Crystal record: Ba2Os2O7 (Fd-3m)

Ba2Os2O7 was derived from Ca2Ru2O7 (Fd-3m) by replacing Ca by Ba, then replacing Ru by Os.

The geometry is from r2SCAN (VASP, 520 eV cutoff) under symmetry constraints. Values from the machine-learned potential PET-OMat-S follow a separate relaxation.

Computing times, on virtual CPUs of a shared AMD EPYC server
Method | k-points | One run
r2SCAN (VASP) | 5×5×5 | not given
r2SCAN (GPAW) | 5×5×5 | 50 min on 8 CPUs
MS0 (VASP) | 5×5×5 | not given
HSE06 (VASP) | 3×3×3 | not given
PET-OMat-S | n/a | under 1 s on 1 CPU
One run is the wall time to compute the 22-atom cell from scratch, at fixed geometry with those k-points, plus any analysis of its bands, orbitals and charges, which differs between methods.

The density of states is a broadened average over interpolated bands, and can be 20% or more from the value at the Fermi level itself.

{"space_group": "Fd-3m (No. 227, origin choice 1)", "abc_angstrom": [10.722, 10.722, 10.722], "angles": [90, 90, 90], "sites": [["O", "8a", 0, 0, 0], ["O", "48f", 0, 0, 0.3168], ["Ba", "16c", 0.125, 0.125, 0.125], ["Os", "16d", 0.125, 0.125, 0.625]]}

Property | Method and value
Formation energy (eV/atom) | r2SCAN gives −1.730
Volume per atom (Å³) | r2SCAN gives 14.01, PET-OMat-S gives 14.50
Bulk modulus (GPa) | PET-OMat-S gives 160
Density of states within 0.4 eV of E_F (states/eV per atom) | r2SCAN gives 0.71

It has no band gap in r2SCAN, and the states at the Fermi level are mainly Os d and O p.

At 0 K, PET-OMat-S finds it unstable, with imaginary vibration at the zone centre (down to 41i cm⁻¹).